Crystal record: BaCa3Ge2 (Pmc21)

The starting structure is a calculated one from the Alexandria database (agm005602916).

HSE06: hybrid DFT (our DFT code), gave the structure
r2SCAN: meta-GGA DFT (our DFT code), relaxed for itself
r2SCAN+D3(BJ)-ATM+SOC: meta-GGA DFT (our DFT code), at the HSE06 geometry
HSE12+SOC: hybrid DFT (our DFT code), at the HSE06 geometry

Computing times, on virtual CPUs of a shared AMD EPYC server
Method | k-points | One run
HSE06 (our DFT code) | 5×3×3 | 78 s on 4 CPUs
r2SCAN (our DFT code) | 5×3×3 | 89 s on 1 CPU
r2SCAN+D3(BJ)-ATM+SOC (our DFT code) | 5×3×3 | 1.7 min on 2 CPUs
HSE12+SOC (our DFT code) | 3×2×2 | 6.6 min on 4 CPUs
One run is the wall time to compute the 12-atom cell from scratch, at fixed geometry with those k-points, plus any analysis of its bands, orbitals and charges, which differs between methods. Semilocal runs correct the energies, forces and stresses of HSE12+SOC (our DFT code) for a coarse k-mesh, and a single run's time leaves them out.

HSE12 is a refit of the screened hybrid HSE06, with more exact exchange.

The crystal is orthorhombic (Pmc21). Its primitive cell in extended XYZ format, in Å:
12
Lattice="4.9817 0 0 0 9.1605 0 0 0 8.1957" pbc="T T T"
Ca 0 3.046 5.133
Ca 0 6.114 1.036
Ca 2.491 1.693 2.74
Ca 2.491 7.467 6.838
Ca 2.491 3.924 7.768
Ca 2.491 5.236 3.67
Ge 0 3.306 2.068
Ge 0 5.855 6.166
Ge 2.491 1.398 5.86
Ge 2.491 7.762 1.762
Ba 0 0.677 8.188
Ba 0 8.483 4.09

At 0 K, PBEsol in our DFT code finds no imaginary vibration at the zone centre.

Property | HSE06 | r2SCAN | r2SCAN+D3(BJ)-ATM+SOC | HSE12+SOC
Band gap (eV) | 0.69 | 0.53 | 0.50 | 0.85
Formation energy (eV/atom) | −0.630 | −0.700 | n/a | n/a
Volume per atom (Å³) | 31.17 | 30.81 | n/a | n/a
Harmonic-mean electron mass (m_e) | n/a | 0.237 | 0.220 | 0.212
Harmonic-mean hole mass (m_e) | n/a | 0.44 | 0.38 | 0.33

In HSE06 the gap is direct. Local-orbital rev-vdW-DF2 in the program CP2K disagrees on the band gap, giving 0.17 eV. PBEsol in our DFT code disagrees on the band gap, giving 0.17 eV.